Relaxed structures: PtNiGeSi

Shear strain was applied to PtNiGeSi between [001] and [100]. The strain is the decrease of the right angle between them, in hundredths of a radian. Indices refer to the conventional cell of the ordered crystal (Pmc21). Only the atoms relaxed in the strained cells.

PtNiGeSi (Pmc21), +0.75% shear strain between [001] and [100], relaxed in PBEsol (VASP):
{"group": "Pc", "cell": {"a": 3.516, "b": 5.894, "c": 5.414, "beta": 90.43}, "sites": [["Ge", "2a", 0.5002, 0.1844, 0.6761], ["Ni", "2a", 0.5002, 0.4493, 0.0054], ["Pt", "2a", 0.0002, 0.0765, 0.0066], ["Si", "2a", 0.9994, 0.3615, 0.3119]]}

PtNiGeSi (Pmc21), +1.5% shear strain between [001] and [100], relaxed in PBEsol (VASP):
{"group": "Pc", "cell": {"a": 3.516, "b": 5.894, "c": 5.414, "beta": 90.86}, "sites": [["Ge", "2a", 0.5005, 0.1844, 0.676], ["Ni", "2a", 0.5004, 0.4493, 0.0053], ["Pt", "2a", 0.0003, 0.0765, 0.0067], ["Si", "2a", 0.9988, 0.3615, 0.312]]}

PtNiGeSi (Pmc21), +2.25% shear strain between [001] and [100], relaxed in PBEsol (VASP):
{"group": "Pc", "cell": {"a": 3.516, "b": 5.894, "c": 5.414, "beta": 91.29}, "sites": [["Ge", "2a", 0.5007, 0.1845, 0.6759], ["Ni", "2a", 0.5006, 0.4492, 0.0053], ["Pt", "2a", 0.0005, 0.0765, 0.0068], ["Si", "2a", 0.9982, 0.3614, 0.312]]}
